Relaxed structures: HfZrS4

In HfZrS4, a fraction x of the Hf atoms was replaced by Ti. Every composition used one cell of 12 atoms with 2 of these sites, and the atoms and the lattice relaxed.

HfZrS4 (C2/c), relaxed in HSE06+D3 (VASP):
{"group": "C2/c", "cell": {"a": 12.024, "b": 7.277, "c": 6.3, "beta": 90.03}, "sites": [["Hf", "4e", 0, 0.3754, 0.25], ["S", "8f", 0.1192, 0.3771, 0.9185], ["S", "8f", 0.1196, 0.1271, 0.415], ["Zr", "4e", 0, 0.1255, 0.75]]}

HfZrS4 (C2/c), relaxed in rev-vdW-DF2 (VASP):
{"group": "C2/c", "cell": {"a": 11.637, "b": 7.269, "c": 6.292, "beta": 90.0}, "sites": [["Hf", "4e", 0, 0.3754, 0.25], ["S", "8f", 0.125, 0.3771, 0.5816], ["S", "8f", 0.1254, 0.1272, 0.0851], ["Zr", "4e", 0, 0.1254, 0.75]]}

HfZrS4 (C2/c), relaxed in r2SCAN+D3(BJ) (VASP):
{"group": "C2/c", "cell": {"a": 11.703, "b": 7.291, "c": 6.312, "beta": 90.0}, "sites": [["Hf", "4e", 0, 0.3755, 0.25], ["S", "8f", 0.1226, 0.3775, 0.5813], ["S", "8f", 0.1231, 0.1276, 0.0855], ["Zr", "4e", 0, 0.1255, 0.75]]}

HfTiZr2S8 (C2), relaxed in HSE06+D3 (VASP):
{"group": "C2", "cell": {"a": 11.917, "b": 7.176, "c": 6.204, "beta": 90.02}, "sites": [["Hf", "2b", 0, 0.6225, 0.5], ["S", "4c", 0.1186, 0.6142, 0.163], ["S", "4c", 0.119, 0.136, 0.1593], ["S", "4c", 0.119, 0.3771, 0.6807], ["S", "4c", 0.1221, 0.8729, 0.6633], ["Ti", "2a", 0, 0.3749, 0], ["Zr", "2a", 0, 0.874, 0], ["Zr", "2b", 0, 0.1283, 0.5]]}

HfTiZr2S8 (C2), relaxed in rev-vdW-DF2 (VASP):
{"group": "C2", "cell": {"a": 11.544, "b": 7.172, "c": 6.201, "beta": 90.0}, "sites": [["Hf", "2a", 0, 0.3774, 0], ["S", "4c", 0.1244, 0.3848, 0.3367], ["S", "4c", 0.1247, 0.8645, 0.3405], ["S", "4c", 0.1249, 0.6229, 0.8202], ["S", "4c", 0.1279, 0.1271, 0.8367], ["Ti", "2b", 0, 0.6259, 0.5], ["Zr", "2a", 0, 0.8715, 0], ["Zr", "2b", 0, 0.1265, 0.5]]}

TiZrS4 (C2/c), relaxed in HSE06+D3 (VASP):
{"group": "C2/c", "cell": {"a": 11.805, "b": 7.068, "c": 6.102, "beta": 90.04}, "sites": [["S", "8f", 0.1186, 0.3862, 0.9256], ["S", "8f", 0.1216, 0.1358, 0.4073], ["Ti", "4e", 0, 0.3761, 0.25], ["Zr", "4e", 0, 0.1299, 0.75]]}

TiZrS4 (C2/c), relaxed in rev-vdW-DF2 (VASP):
{"group": "C2/c", "cell": {"a": 11.457, "b": 7.069, "c": 6.105, "beta": 90.04}, "sites": [["S", "8f", 0.1242, 0.3854, 0.9252], ["S", "8f", 0.1272, 0.1352, 0.4077], ["Ti", "4e", 0, 0.3757, 0.25], ["Zr", "4e", 0, 0.1303, 0.75]]}

TiZrS4 (C2/c), relaxed in r2SCAN+D3(BJ) (VASP):
{"group": "C2/c", "cell": {"a": 11.522, "b": 7.096, "c": 6.13, "beta": 90.03}, "sites": [["S", "8f", 0.1219, 0.3856, 0.9253], ["S", "8f", 0.1248, 0.1352, 0.4077], ["Ti", "4e", 0, 0.376, 0.25], ["Zr", "4e", 0, 0.13, 0.75]]}
